Relaxed structures: Si2N2O

In Si2N2O, one Si atom in 16 was replaced by V or In. All runs used one cell of 40 atoms, in which the atoms and the lattice relaxed.

V substituting for Si in Si2N2O (Cmc21), 1 in 16, spin-polarized, relaxed in r2SCAN:
40
Lattice="-0.0012 -5.5264 -4.891 -0.0055 5.5009 -4.8621 8.9583 -0.0036 0.0062" pbc="T T T"
N 2 -0.761 -8.965
N 6.97 -0.711 -8.987
Si 1.585 -0.872 -7.301
Si 7.376 -0.855 -7.316
Si 2.932 1.904 -7.257
Si 6.043 1.899 -7.28
O -0.002 -1.162 -7.097
O 4.489 1.575 -6.927
N 6.464 -2.109 -6.555
N 1.966 0.649 -6.556
N 7.004 0.657 -6.554
N 2.494 -2.13 -6.542
N 2.508 3.413 -6.53
N 6.453 3.407 -6.54
Si 7.256 -4.683 -4.881
V 1.538 -4.633 -4.866
Si 2.944 -1.92 -4.886
Si 6.053 -1.924 -4.887
Si 1.585 0.796 -4.876
Si 7.388 0.802 -4.874
Si 2.916 3.55 -4.868
Si 6.072 3.555 -4.866
O 4.498 -1.48 -4.72
O 8.793 -4.215 -4.648
O 0.008 1.127 -4.643
O 4.493 3.865 -4.636
N 6.3 -3.46 -4.119
N 2.686 -3.407 -4.07
N 1.944 -0.731 -4.14
N 7.018 -0.713 -4.116
N 2.53 2.036 -4.13
N 6.464 2.049 -4.109
Si 1.58 -0.873 -2.459
Si 2.898 1.911 -2.452
Si 7.375 -0.845 -2.434
Si 6.062 1.918 -2.439
O 8.955 -1.151 -2.187
O 4.479 1.627 -2.208
N 1.97 0.646 -1.758
N 6.943 0.652 -1.673

V substituting for Si in Si2N2O (Cmc21), 1 in 16, spin-polarized, relaxed in PBEsol:
40
Lattice="-0.0011 -5.5433 -4.8991 -0.0067 5.5173 -4.8697 8.9909 -0.0046 0.0072" pbc="T T T"
N 2.01 -0.755 -8.985
N 6.996 -0.713 -9.005
Si 1.589 -0.873 -7.315
Si 7.403 -0.859 -7.329
Si 2.94 1.909 -7.269
Si 6.063 1.903 -7.294
O -0.002 -1.17 -7.107
O 4.503 1.574 -6.939
N 2.503 -2.134 -6.556
N 6.487 -2.118 -6.568
N 1.972 0.65 -6.566
N 7.028 0.657 -6.566
N 6.474 3.416 -6.553
N 2.517 3.423 -6.541
Si 7.289 -4.698 -4.891
V 1.545 -4.649 -4.873
Si 2.953 -1.926 -4.895
Si 6.074 -1.93 -4.896
Si 1.588 0.799 -4.882
Si 7.415 0.805 -4.883
Si 2.928 3.562 -4.874
Si 6.092 3.566 -4.875
O 8.836 -4.234 -4.656
O 4.514 -1.484 -4.72
O 0.007 1.136 -4.644
O 4.51 3.882 -4.635
N 6.33 -3.47 -4.128
N 2.684 -3.418 -4.08
N 1.95 -0.732 -4.146
N 7.043 -0.715 -4.125
N 2.537 2.043 -4.136
N 6.485 2.055 -4.118
Si 1.584 -0.877 -2.461
Si 2.907 1.916 -2.451
Si 7.403 -0.849 -2.439
Si 6.08 1.922 -2.443
O 8.987 -1.163 -2.185
O 4.493 1.626 -2.201
N 1.975 0.647 -1.753
N 6.97 0.653 -1.678

In substituting for Si in Si2N2O (Cmc21), 1 in 16, relaxed in r2SCAN:
40
Lattice="0.0338 -5.5404 -4.9209 0.0252 5.5209 -4.8985 9.0062 -0.0068 -0.0542" pbc="T T T"
N 2.031 -0.947 -9.008
N 7.003 -0.668 -9.05
Si 1.65 -0.947 -7.371
Si 7.464 -0.815 -7.386
Si 3.029 1.885 -7.341
Si 6.102 1.946 -7.339
O 9.049 -1.135 -7.187
O 4.573 1.635 -6.884
N 2.072 0.594 -6.652
N 2.538 -2.228 -6.613
N 6.584 -2.086 -6.599
N 7.065 0.689 -6.616
N 2.507 3.378 -6.611
N 6.559 3.451 -6.597
In 1.47 -4.65 -4.98
Si 3.028 -1.97 -4.957
Si 1.642 0.736 -4.975
Si 7.255 -4.633 -4.879
Si 6.093 -1.884 -4.942
O 4.546 -1.385 -4.883
Si 7.474 0.825 -4.94
Si 2.949 3.506 -4.948
Si 6.139 3.587 -4.924
O 4.536 3.833 -4.751
O 0.07 1.099 -4.724
O 8.684 -4.063 -4.464
N 1.947 -0.815 -4.264
N 6.219 -3.43 -4.157
N 2.632 1.957 -4.247
N 2.874 -3.41 -4.097
N 7.056 -0.673 -4.149
N 6.601 2.101 -4.148
Si 1.608 -0.918 -2.574
Si 2.991 1.869 -2.56
Si 7.43 -0.81 -2.464
Si 6.171 1.963 -2.478
O 4.58 1.69 -2.302
O 0.02 -1.082 -2.219
N 2.092 0.583 -1.971
N 7.003 0.684 -1.675

In substituting for Si in Si2N2O (Cmc21), 1 in 16, relaxed in PBEsol:
40
Lattice="0.0314 -5.5573 -4.93 0.0239 5.538 -4.908 9.0363 -0.006 -0.0507" pbc="T T T"
N 7.025 -0.671 -9.067
N 2.035 -0.942 -9.026
Si 1.653 -0.945 -7.383
Si 7.488 -0.82 -7.4
Si 3.036 1.893 -7.354
Si 6.119 1.949 -7.352
O 0.041 -1.133 -7.14
O 4.585 1.642 -6.888
N 2.077 0.599 -6.662
N 2.543 -2.232 -6.625
N 6.606 -2.096 -6.611
N 7.083 0.688 -6.629
N 2.512 3.392 -6.624
N 6.581 3.458 -6.61
In 1.477 -4.666 -4.986
Si 3.037 -1.975 -4.966
Si 6.112 -1.892 -4.951
Si 1.644 0.742 -4.982
Si 2.958 3.521 -4.957
Si 7.285 -4.648 -4.888
O 4.56 -1.385 -4.889
Si 7.496 0.827 -4.948
Si 6.157 3.597 -4.933
O 4.55 3.852 -4.754
O 0.067 1.108 -4.728
O 8.718 -4.073 -4.466
N 1.953 -0.814 -4.273
N 2.639 1.967 -4.255
N 6.241 -3.443 -4.166
N 7.077 -0.675 -4.157
N 6.619 2.106 -4.156
N 2.879 -3.423 -4.107
Si 1.61 -0.919 -2.578
Si 2.997 1.878 -2.563
Si 7.455 -0.814 -2.468
Si 6.188 1.966 -2.482
O 4.591 1.692 -2.295
O 0.018 -1.092 -2.22
N 2.089 0.59 -1.973
N 7.023 0.682 -1.678
